Relaxed structures: BeTlSbCl6

Sheets with different numbers of (0001) layers were taken from layered BeTlSbCl6, stacked as in the bulk. Indices refer to the conventional cell of the ordered crystal (P3). Each sheet stands free in vacuum, and its atoms and in-plane lattice relaxed.

BeTlSbCl6 (P3), relaxed in rev-vdW-DF2 (VASP):
{"group": "P3", "cell": {"a": 6.828, "c": 6.274}, "sites": [["Be", "1b", "1/3", "2/3", 0.2726], ["Cl", "3d", 0.0922, 0.7394, 0.2677], ["Cl", "3d", 0.4506, 0.0038, 0.7491], ["Sb", "1c", "2/3", "1/3", 0.5254], ["Tl", "1a", 0, 0, 0.8839]]}

A sheet of BeTlSbCl6 (P3), 1 layer, unstable to distortion according to a learned potential, relaxed in r2SCAN+rVV10 (VASP):
9
Lattice="6.6663 0 0 -3.3332 5.7732 0 0 0 17.7886" pbc="T T F"
Cl 3.486 0.027 6.766
Be 3.333 1.924 6.752
Cl 1.614 2.741 6.766
Cl 4.9 3.005 6.766
Tl 0 0 7.066
Cl -0.93 2.011 10.187
Cl 2.057 3.962 10.187
Cl -1.127 5.573 10.187
Sb 0 3.849 11.306

A sheet of BeTlSbCl6 (P3), 1 layer, unstable to distortion according to a learned potential, relaxed in rev-vdW-DF2 (VASP):
9
Lattice="6.7109 0 0 -3.3554 5.8118 0 0 0 17.7886" pbc="T T F"
Cl 3.527 0.033 6.749
Be 3.355 1.937 6.733
Cl 1.621 2.741 6.749
Cl 4.919 3.038 6.749
Tl 0 0 7.017
Cl -0.989 2.038 10.217
Cl 2.085 3.937 10.217
Cl -1.096 5.649 10.217
Sb 0 3.875 11.334

A sheet of BeTlSbCl6 (P3), 2 layers, relaxed in r2SCAN+rVV10 (VASP):
18
Lattice="6.7817 0 0 -3.3908 5.8731 0 0 0 24.2443" pbc="T T F"
Cl 3.591 0.058 6.691
Be 3.391 1.958 6.684
Cl 1.645 2.734 6.691
Cl 4.936 3.081 6.691
Tl 0 0 6.91
Cl -0.77 1.964 9.967
Cl 2.075 4.224 9.967
Cl -1.305 5.558 9.967
Sb 0 3.915 11.123
Tl 0 0 12.53
Cl 3.786 0.088 13.592
Be 3.391 1.958 13.564
Cl 1.574 2.551 13.592
Cl 4.813 3.235 13.592
Cl -0.835 2.038 16.844
Cl 2.044 4.131 16.844
Cl -1.208 5.578 16.844
Sb 0 3.915 17.971

A sheet of BeTlSbCl6 (P3), 2 layers, relaxed in rev-vdW-DF2 (VASP):
18
Lattice="6.8268 0 0 -3.4134 5.9122 0 0 0 24.2443" pbc="T T F"
Cl 3.642 0.066 6.697
Be 3.413 1.971 6.689
Cl 1.649 2.725 6.697
Cl 4.949 3.121 6.697
Tl 0 0 6.888
Cl -0.839 1.989 10.002
Cl 2.11 4.191 10.002
Cl -1.271 5.644 10.002
Sb 0 3.941 11.167
Tl 0 0 12.481
Be 3.413 1.971 13.536
Cl 3.835 0.096 13.585
Cl 1.579 2.543 13.585
Cl 4.826 3.274 13.585
Cl -0.857 2.044 16.832
Cl 2.072 4.148 16.832
Cl -1.215 5.632 16.832
Sb 0 3.941 17.956
